Relaxed structures: ScZr5Ru4

In ScZr5Ru4, one Zr atom in 20 (site 3 of 3) was replaced by Na, Hf or Ta. All runs used one cell of 40 atoms, in which the atoms and the lattice relaxed.

ScZr5Ru4 (P4/mmm), relaxed in PBEsol:
{"group": "P4/mmm", "cell": {"a": 3.238, "c": 17.097}, "sites": [["Ru", "2g", 0, 0, 0.2163], ["Ru", "2g", 0, 0, 0.4054], ["Sc", "1a", 0, 0, 0], ["Zr", "1d", 0.5, 0.5, 0.5], ["Zr", "2h", 0.5, 0.5, 0.1228], ["Zr", "2h", 0.5, 0.5, 0.3107]]}

Na substituting for Zr (site 3 of 3) in ScZr5Ru4 (P4/mmm), 1 in 20, relaxed in r2SCAN:
{"group": "I4mm", "cell": {"a": 6.55, "c": 34.458}, "sites": [["Na", "2a", 0, 0, 0.4061], ["Ru", "8c", 0.243, 0.243, 0.8566], ["Ru", "8c", 0.244, 0.244, 0.9538], ["Ru", "8c", 0.2491, 0.2491, 0.5473], ["Ru", "8c", 0.2495, 0.2495, 0.6415], ["Sc", "8c", 0.2467, 0.2467, 0.2495], ["Zr", "2a", 0, 0, 0.0944], ["Zr", "2a", 0, 0, 0.1885], ["Zr", "2a", 0, 0, 0.3171], ["Zr", "2a", 0, 0, 0.4971], ["Zr", "2a", 0, 0, 0.5933], ["Zr", "2a", 0, 0, 0.6879], ["Zr", "2a", 0, 0, 0.8112], ["Zr", "2a", 0, 0, 0.9059], ["Zr", "2a", 0, 0, 0.9999], ["Zr", "4b", 0, 0.5, 0.0942], ["Zr", "4b", 0, 0.5, 0.1882], ["Zr", "4b", 0, 0.5, 0.3133], ["Zr", "4b", 0, 0.5, 0.4063], ["Zr", "4b", 0, 0.5, 0.4997]]}

Na substituting for Zr (site 3 of 3) in ScZr5Ru4 (P4/mmm), 1 in 20, relaxed in PBEsol:
{"group": "I4mm", "cell": {"a": 6.484, "c": 34.057}, "sites": [["Na", "2a", 0, 0, 0.4055], ["Ru", "8c", 0.2431, 0.2431, 0.8562], ["Ru", "8c", 0.2443, 0.2443, 0.9536], ["Ru", "8c", 0.249, 0.249, 0.5475], ["Ru", "8c", 0.2494, 0.2494, 0.6422], ["Sc", "8c", 0.246, 0.246, 0.2499], ["Zr", "2a", 0, 0, 0.0001], ["Zr", "2a", 0, 0, 0.0947], ["Zr", "2a", 0, 0, 0.1888], ["Zr", "2a", 0, 0, 0.3156], ["Zr", "2a", 0, 0, 0.4973], ["Zr", "2a", 0, 0, 0.5938], ["Zr", "2a", 0, 0, 0.6888], ["Zr", "2a", 0, 0, 0.8103], ["Zr", "2a", 0, 0, 0.9055], ["Zr", "4b", 0, 0.5, 0.0945], ["Zr", "4b", 0, 0.5, 0.1888], ["Zr", "4b", 0, 0.5, 0.3124], ["Zr", "4b", 0, 0.5, 0.4058], ["Zr", "4b", 0, 0.5, 0.4997]]}

Hf substituting for Zr (site 3 of 3) in ScZr5Ru4 (P4/mmm), 1 in 20, relaxed in r2SCAN:
{"group": "I4mm", "cell": {"a": 6.536, "c": 34.579}, "sites": [["Hf", "2a", 0, 0, 0.4058], ["Ru", "8c", 0.2493, 0.2493, 0.3589], ["Ru", "8c", 0.2494, 0.2494, 0.4527], ["Ru", "8c", 0.2499, 0.2499, 0.1413], ["Ru", "8c", 0.25, 0.25, 0.047], ["Sc", "8c", 0.2496, 0.2496, 0.7501], ["Zr", "2a", 0, 0, 0], ["Zr", "2a", 0, 0, 0.0943], ["Zr", "2a", 0, 0, 0.188], ["Zr", "2a", 0, 0, 0.3125], ["Zr", "2a", 0, 0, 0.4998], ["Zr", "2a", 0, 0, 0.5942], ["Zr", "2a", 0, 0, 0.688], ["Zr", "2a", 0, 0, 0.8119], ["Zr", "2a", 0, 0, 0.9057], ["Zr", "4b", 0, 0.5, 0.0943], ["Zr", "4b", 0, 0.5, 0.188], ["Zr", "4b", 0, 0.5, 0.312], ["Zr", "4b", 0, 0.5, 0.4057], ["Zr", "4b", 0, 0.5, 0.5]]}

Hf substituting for Zr (site 3 of 3) in ScZr5Ru4 (P4/mmm), 1 in 20, relaxed in PBEsol:
{"group": "I4mm", "cell": {"a": 6.473, "c": 34.189}, "sites": [["Hf", "2a", 0, 0, 0.4054], ["Ru", "8c", 0.2494, 0.2494, 0.3583], ["Ru", "8c", 0.2495, 0.2495, 0.4526], ["Ru", "8c", 0.25, 0.25, 0.1418], ["Ru", "8c", 0.25, 0.25, 0.0472], ["Sc", "8c", 0.2498, 0.2498, 0.7501], ["Zr", "2a", 0, 0, 0], ["Zr", "2a", 0, 0, 0.0946], ["Zr", "2a", 0, 0, 0.1886], ["Zr", "2a", 0, 0, 0.3118], ["Zr", "2a", 0, 0, 0.4998], ["Zr", "2a", 0, 0, 0.5946], ["Zr", "2a", 0, 0, 0.6886], ["Zr", "2a", 0, 0, 0.8113], ["Zr", "2a", 0, 0, 0.9053], ["Zr", "4b", 0, 0.5, 0.0946], ["Zr", "4b", 0, 0.5, 0.1886], ["Zr", "4b", 0, 0.5, 0.3114], ["Zr", "4b", 0, 0.5, 0.4053], ["Zr", "4b", 0, 0.5, 0.5]]}

Ta substituting for Zr (site 3 of 3) in ScZr5Ru4 (P4/mmm), 1 in 20, relaxed in r2SCAN:
{"group": "I4mm", "cell": {"a": 6.521, "c": 34.599}, "sites": [["Ru", "8c", 0.2458, 0.2458, 0.3601], ["Ru", "8c", 0.2461, 0.2461, 0.4521], ["Ru", "8c", 0.2498, 0.2498, 0.141], ["Ru", "8c", 0.2499, 0.2499, 0.0466], ["Sc", "8c", 0.2481, 0.2481, 0.7503], ["Ta", "2a", 0, 0, 0.4058], ["Zr", "2a", 0, 0, 0.0941], ["Zr", "2a", 0, 0, 0.1875], ["Zr", "2a", 0, 0, 0.313], ["Zr", "2a", 0, 0, 0.4996], ["Zr", "2a", 0, 0, 0.5941], ["Zr", "2a", 0, 0, 0.6879], ["Zr", "2a", 0, 0, 0.8124], ["Zr", "2a", 0, 0, 0.9057], ["Zr", "2a", 0, 0, 0.9999], ["Zr", "4b", 0, 0.5, 0.0942], ["Zr", "4b", 0, 0.5, 0.1882], ["Zr", "4b", 0, 0.5, 0.3118], ["Zr", "4b", 0, 0.5, 0.4057], ["Zr", "4b", 0, 0.5, 0.4999]]}

Ta substituting for Zr (site 3 of 3) in ScZr5Ru4 (P4/mmm), 1 in 20, relaxed in PBEsol:
{"group": "I4mm", "cell": {"a": 6.46, "c": 34.196}, "sites": [["Ru", "8c", 0.2462, 0.2462, 0.3593], ["Ru", "8c", 0.2464, 0.2464, 0.4519], ["Ru", "8c", 0.2499, 0.2499, 0.0469], ["Ru", "8c", 0.2499, 0.2499, 0.1416], ["Sc", "8c", 0.2489, 0.2489, 0.7502], ["Ta", "2a", 0, 0, 0.4054], ["Zr", "2a", 0, 0, 0.0946], ["Zr", "2a", 0, 0, 0.1885], ["Zr", "2a", 0, 0, 0.312], ["Zr", "2a", 0, 0, 0.4996], ["Zr", "2a", 0, 0, 0.5945], ["Zr", "2a", 0, 0, 0.6886], ["Zr", "2a", 0, 0, 0.8118], ["Zr", "2a", 0, 0, 0.9054], ["Zr", "2a", 0, 0, 0.9999], ["Zr", "4b", 0, 0.5, 0.0946], ["Zr", "4b", 0, 0.5, 0.1887], ["Zr", "4b", 0, 0.5, 0.3114], ["Zr", "4b", 0, 0.5, 0.4054], ["Zr", "4b", 0, 0.5, 0.4999]]}
